Relaxed structures: Bi2SO5

In Bi2SO5, one Bi atom in 8 (8-fold site) was replaced by Mg or Sn. All runs used one cell of 32 atoms, in which the atoms and the lattice relaxed.

Sn substituting for Bi (8-fold site) in Bi2SO5 (Aem2), 1 in 8, spin-polarized, relaxed in PBE+D3(BJ):
32
Lattice="0.0032 0.0098 -5.4881 0.0553 -8.1303 -2.7297 -11.3093 0.074 0.0067" pbc="T T T"
O -2.17 -5.65 -6.893
O -5.665 -5.538 -6.882
O -10.23 -5.342 -6.245
O -8.152 -6.674 -6.029
Bi -6.995 -4.227 -5.674
Bi -4.362 -6.876 -5.516
S -9.541 -6.448 -5.388
Bi -1.375 -3.969 -5.442
Bi -4.331 -1.554 -5.438
S -9.583 -1.398 -5.414
O -3.4 -3.858 -4.991
O -9.044 -2.532 -4.431
O -5.638 -0.064 -4.233
O -9.115 -5.703 -4.058
O -5.599 -5.559 -4.091
O -5.635 -2.742 -4.032
O -0.942 -2.274 -3.74
O -1.046 -5.511 -3.61
O -3 -0.957 -3.293
O -3.021 -6.969 -3.226
Bi -4.339 -4.154 -2.893
Sn -6.665 -6.937 -2.779
Bi -9.91 -3.952 -2.707
Bi -6.975 -1.546 -2.686
S -1.667 -1.443 -2.66
S -1.667 -6.541 -2.627
O -7.904 -3.76 -2.226
O -2.233 -2.521 -1.635
O -5.636 -0.08 -1.468
O -5.665 -2.755 -1.302
O -10.324 -2.173 -1.043
O -8.24 -0.916 -0.533
